Relaxed structures: ScBiSb2Te6

Sheets with different numbers of (100) layers were taken from layered ScBiSb2Te6, stacked as in the bulk. Indices refer to the conventional cell of the ordered crystal (Cm). Each sheet stands free in vacuum, and its atoms and in-plane lattice relaxed.

A sheet of ScBiSb2Te6 (Cm), 1 layer, relaxed in rVV10:
10
Lattice="4.3171 0 0 0 7.5448 0 0 0 20.4361" pbc="T T F"
Te 0 2.535 6.49
Te 2.159 6.304 6.49
Sb 0 5.028 8.13
Sb 2.159 1.293 8.276
Te 0 0.096 10.258
Te 2.159 3.682 10.308
Sc 0 2.473 12.102
Bi 2.159 6.299 12.433
Te 2.159 1.437 13.802
Te 0 4.805 13.966

A sheet of ScBiSb2Te6 (Cm), 2 layers, relaxed in rVV10:
20
Lattice="4.3281 0 0 0 7.57 0 0 0 30.7192" pbc="T T F"
Te 0 2.554 6.445
Te 2.164 6.326 6.455
Sb 0 5.05 8.085
Sb 2.164 1.305 8.224
Te 0 0.106 10.205
Te 2.164 3.684 10.271
Sc 0 2.479 12.057
Bi 2.164 6.31 12.351
Te 2.164 1.423 13.752
Te 0 4.833 13.907
Te 2.164 3.732 16.836
Te 0 7.54 16.818
Sb 2.164 6.25 18.45
Sb 0 2.481 18.633
Te 2.164 1.296 20.593
Te 0 4.896 20.641
Sc 2.164 3.684 22.429
Bi 0 7.508 22.77
Te 0 2.637 24.12
Te 2.164 6.018 24.296

A sheet of ScBiSb2Te6 (Cm), 3 layers, relaxed in rVV10:
30
Lattice="4.3324 0 0 0 7.5796 0 0 0 41.0023" pbc="T T F"
Te 0 2.563 6.416
Te 2.166 6.337 6.427
Sb 0 5.061 8.054
Sb 2.166 1.312 8.191
Te 0 0.112 10.172
Te 2.166 3.69 10.238
Sc 0 2.485 12.023
Bi 2.166 6.322 12.312
Te 2.166 1.426 13.716
Te 0 4.844 13.867
Te 2.166 3.74 16.786
Te 0 7.547 16.776
Sb 2.166 6.261 18.403
Sb 0 2.487 18.576
Te 2.166 1.301 20.541
Te 0 4.89 20.605
Sc 2.166 3.685 22.385
Bi 0 7.505 22.689
Te 0 2.62 24.076
Te 2.166 6.034 24.244
Te 2.166 1.169 27.139
Te 0 4.937 27.157
Sb 0 7.458 28.77
Sb 2.166 3.684 28.951
Te 0 2.498 30.911
Te 2.166 6.101 30.959
Sc 0 4.889 32.746
Bi 2.166 1.138 33.084
Te 2.166 3.838 34.433
Te 0 7.226 34.609
